Relaxed structures: AgAlS2

In AgAlS2, one Al atom in 9 was replaced by Sc or Cd. All runs used one cell of 36 atoms, in which the atoms and the lattice relaxed.

Sc substituting for Al in AgAlS2 (P3m1), 1 in 9, relaxed in PBEsol:
{"group": "R3m", "cell": {"a": 10.581, "c": 20.165}, "sites": [["Ag", "9b", 0.0956, 0.1912, 0.8196], ["Ag", "9b", 0.0986, 0.1972, 0.1498], ["Ag", "9b", 0.1058, 0.5529, 0.1492], ["Al", "3a", 0, 0, 0.3322], ["Al", "3a", 0, 0, 0.6593], ["Al", "18c", 0.0002, 0.3314, 0.3292], ["S", "9b", 0.1081, 0.5541, 0.2676], ["S", "9b", 0.109, 0.5545, 0.604], ["S", "9b", 0.1103, 0.2206, 0.2685], ["S", "9b", 0.2111, 0.4221, 0.7394], ["S", "9b", 0.2219, 0.4438, 0.0673], ["S", "9b", 0.222, 0.444, 0.3963], ["Sc", "3a", 0, 0, 0.0127]]}

Sc substituting for Al in AgAlS2 (P3m1), 1 in 9, relaxed in r2SCAN+D3(BJ)-ATM:
{"group": "R3m", "cell": {"a": 10.592, "c": 20.433}, "sites": [["Ag", "9b", 0.0983, 0.1966, 0.8197], ["Ag", "9b", 0.1032, 0.2064, 0.1514], ["Ag", "9b", 0.1086, 0.5543, 0.1507], ["Al", "3a", 0, 0, 0.3315], ["Al", "3a", 0, 0, 0.6603], ["Al", "18c", 0.0009, 0.3322, 0.3298], ["S", "9b", 0.1043, 0.5522, 0.6035], ["S", "9b", 0.1089, 0.5544, 0.2689], ["S", "9b", 0.1107, 0.2213, 0.2698], ["S", "9b", 0.2132, 0.4264, 0.7369], ["S", "9b", 0.2221, 0.4442, 0.0657], ["S", "9b", 0.2221, 0.4443, 0.3959], ["Sc", "3a", 0, 0, 0.0072]]}

Cd substituting for Al in AgAlS2 (P3m1), 1 in 9, relaxed in PBEsol:
36
Lattice="-3.0597 5.2994 6.7346 -6.1186 0 -6.7342 -3.0589 -5.298 6.7338" pbc="T T T"
Cd -6.129 0.002 -6.66
Ag -7.054 -1.605 -3.046
Ag -4.275 0.007 -3.044
Ag -7.05 1.618 -3.046
S -8.069 -3.36 -1.439
S -2.249 0.003 -1.44
S -8.071 3.365 -1.438
S -5.104 -1.775 -1.324
S -8.178 0.003 -1.327
S -5.106 1.778 -1.322
Al -6.114 -3.524 0.071
Al -3.082 -1.775 0.068
Al -9.191 -1.746 0.065
Al -6.13 0.003 0.076
Al -9.191 1.753 0.066
Al -3.082 1.779 0.067
Al -6.115 3.529 0.072
S -7.153 -1.769 1.304
S -4.083 0.002 1.303
S -7.154 1.774 1.306
Ag -3.954 -3.762 3.699
Ag -7.045 -1.566 3.681
Ag -10.449 0.009 3.7
Ag -4.31 0.005 3.681
Ag -7.053 1.596 3.686
Ag -3.95 3.764 3.699
S -5.107 -1.768 5.389
S -8.178 0.002 5.393
S -5.107 1.775 5.39
Al -6.128 0.003 6.793
S -7.146 -1.76 8.042
S -4.092 0.003 8.04
S -7.147 1.766 8.042
S -4.165 -3.396 8.067
S -10.057 0.003 8.071
S -4.166 3.403 8.068

Cd substituting for Al in AgAlS2 (P3m1), 1 in 9, relaxed in r2SCAN+D3(BJ)-ATM:
36
Lattice="-3.0622 5.3049 6.8151 -6.125 -0.0008 -6.8147 -3.0619 -5.3028 6.8136" pbc="T T T"
Cd -6.136 0.002 -6.717
Ag -7.106 -1.672 -3.091
Ag -4.21 0.005 -3.088
Ag -7.091 1.678 -3.089
S -8.093 -3.386 -1.412
S -2.223 0.002 -1.413
S -8.091 3.393 -1.412
S -5.114 -1.768 -1.315
S -8.177 0.004 -1.317
S -5.114 1.772 -1.314
Al -6.119 -3.528 0.068
Al -3.086 -1.777 0.064
Al -9.2 -1.747 0.064
Al -6.136 0.003 0.084
Al -9.2 1.753 0.064
Al -3.085 1.782 0.066
Al -6.12 3.533 0.069
S -7.16 -1.771 1.304
S -4.086 0.002 1.304
S -7.161 1.777 1.305
Ag -3.985 -3.709 3.718
Ag -7.088 -1.64 3.713
Ag -10.394 0.002 3.72
Ag -4.236 0.007 3.712
Ag -7.096 1.665 3.716
Ag -3.991 3.714 3.72
S -5.114 -1.767 5.472
S -8.181 0.004 5.474
S -5.113 1.773 5.472
Al -6.134 0.003 6.864
S -7.153 -1.761 8.112
S -4.097 0.004 8.111
S -7.153 1.767 8.113
S -4.177 -3.386 8.16
S -10.051 0.004 8.162
S -4.178 3.393 8.159
